Y3Sn3Ge (Cmcm)

This crystal was modelled from Y3Ge4 (Cmcm) by replacing 75% of the Ge by Sn in an ordered pattern.

The geometry is from r2SCAN (VASP, 500 eV cutoff) under symmetry constraints. Values from PBEsol (GPAW), the machine-learned potential PET-MAD-S 1.6 and SG4 (VASP) follow a separate relaxation.

Computing times, on virtual CPUs of a shared Intel Xeon server
Method | k-points | One run
r2SCAN (VASP) | 9×9×2 | not given
PBEsol (GPAW) | 9×9×2 | 7.8 min on 8 CPUs
SG4 (VASP) | 9×9×2 | not given
PET-MAD-S 1.6 | n/a | under 1 s on 1 CPU
One run is the wall time to compute the 14-atom cell from scratch, at fixed geometry with those k-points, plus any analysis of its bands, orbitals and charges, which differs between methods.

A machine-learned potential finds that this structure, once disturbed, distorts and gains at least 8 meV per atom. SG4 is a GGA for solids, built on the semiclassical atom's expansion to fourth order. The density of states is a broadened average over interpolated bands, and can be 20% or more from the value at the Fermi level itself.

Formation energy (eV/atom): r2SCAN gives −0.751, PBEsol gives −0.758, PET-MAD-S 1.6 gives −0.748, SG4 gives −0.797
Volume per atom (Å³): r2SCAN gives 26.27, PBEsol gives 25.21, PET-MAD-S 1.6 gives 26.32, SG4 gives 25.25
Bulk modulus (GPa): PET-MAD-S 1.6 gives 61
Density of states within 0.4 eV of E_F (states/eV per atom): r2SCAN gives 0.36, PBEsol gives 0.41, SG4 gives 0.41

It has no band gap in r2SCAN, and the states at the Fermi level are mainly Y d and Sn p.

At 0 K, PET-MAD-S 1.6 finds it unstable, with imaginary vibration in a supercell of 56 atoms (down to 35i cm⁻¹).

{"space_group": "Cmcm (No. 63)", "abc_angstrom": [4.155, 11.359, 15.583], "angles": [90, 90, 90], "sites": [["Ge", "4a", 0, 0, 0], ["Sn", "4c", 0, 0.2059, 0.25], ["Sn", "8f", 0, 0.3724, 0.1063], ["Y", "4c", 0, 0.0622, 0.75], ["Y", "8f", 0, 0.6552, 0.0928]]}